Magnetic moments of Ba2CrV2O9 (P21)

The starting structure is that of Ba2V3O9 (P21), with the V on one of its sites replaced by Cr.

Method
VASP relaxed the atoms and the lattice in PBE+U, with PBE PAW potentials (O, V_pv, Cr_pv, Ba_sv_GW), a 520 eV cutoff, Gaussian smearing of 0.05 eV, U = 3.25 eV on V d, U = 3.7 eV on Cr d and 3×4×3 k-points along the computed cell's own vectors. r2SCAN was run once at that geometry, with no U, from the same starting spins. Its potential for Cr has the 3p shell in the core. The spins are collinear and spin–orbit coupling is left out, so no moment has an orbital part. An atom's moment is the part within a sphere round it, so the atoms' moments needn't add up to the cell's. In a test, such moments on V to Ni lay typically 0.2 to 0.4 μB from measured ordered moments. In a test, a search of spin orders like the one below ended with antiparallel spins for three in four known antiferromagnets, and with parallel ones for seven in eight ferromagnets.

Computing times, on virtual CPUs of a shared Intel Xeon server
Method | k-points | Work | Runs | Total CPU time
PBE+U (VASP) | 3×4×3 | 1 cell of 28 atoms, relaxed | 6 | 8.3 h
r2SCAN (VASP) | 3×4×3 | 1 cell of 28 atoms, fixed geometry | 1 | 2.1 h
A total includes any relaxation, mostly from another method's geometry, and further runs for band edges, spin states, other properties or references, whose cells and meshes can differ.

The PBE+U formation energy is against the pure elements, each relaxed by the same method but with no U on V or Cr. It includes the fitted corrections of Wang et al. (2021) that the Materials Project uses: −0.687 eV for each O, −1.700 eV for each V and −1.999 eV for each Cr. In a test on known compounds, such values lay typically 0.05 eV per atom from measured enthalpies, and over 0.18 in one case of ten. It doesn't show whether the crystal is stable against other compounds.

Structure
The crystal is monoclinic, P21 (No. 4), with a = 8.565 Å, b = 5.895 Å, c = 9.433 Å, β = 114.0°. These and the sites are of the conventional cell, and the computed one has 28 atoms.

Element | Site | Position | Spin moment in PBE+U (μB) | Spin moment in r2SCAN (μB)
O | 2a | 0.3199, 0.2482, 0.4245 | 0.00 | 0.00
O | 2a | 0.0127, 0.0081, 0.2041 | 0.00 | 0.00
O | 2a | 0.0208, 0.4724, 0.1713 | 0.00 | 0.00
O | 2a | 0.6499, 0.2496, 0.5729 | −0.09 | −0.12
O | 2a | 0.5166, 0.4905, 0.2951 | −0.02 | −0.02
O | 2a | 0.6509, 0.2682, 0.1154 | −0.04 | −0.02
O | 2a | 0.0106, 0.8083, 0.5721 | 0.00 | 0.01
O | 2a | 0.5240, 0.0011, 0.2947 | −0.02 | −0.01
O | 2a | 0.2944, 0.2403, 0.0431 | −0.05 | −0.04
V | 2a | 0.5140, 0.0140, 0.5046 | 1.08 | 1.13
V | 2a | 0.0862, 0.2554, 0.3056 | 0.01 | 0.02
Cr | 2a | 0.4948, 0.2475, 0.1778 | 1.07 | 0.96
Ba | 2a | 0.2137, 0.7567, 0.0964 | 0.00 | 0.00
Ba | 2a | 0.1944, 0.2106, 0.7228 | 0.00 | 0.00

Results
Net spin moment of the 28-atom cell: PBE+U gives 4.00 μB, r2SCAN gives 3.99 μB
Formation energy: PBE+U gives −2.679 eV/atom
Volume: PBE+U gives 15.55 Å³ per atom

In PBE+U the state given has parallel spins, and a gap at the computed k-points. Its spins started with sizes of 3 μB on V and 4 μB on Cr. The crystal was first relaxed from a start with parallel spins, and two other patterns of signs were then tried at that geometry. The first state is the one given. The nearest other had antiparallel spins that cancel, and lay 6 meV per atom of Cr or V above it. So small a difference leaves the true order open. The relaxation kept the symmetry of the atoms and their starting spins. Any distortions of under 0.02 Å were then averaged out.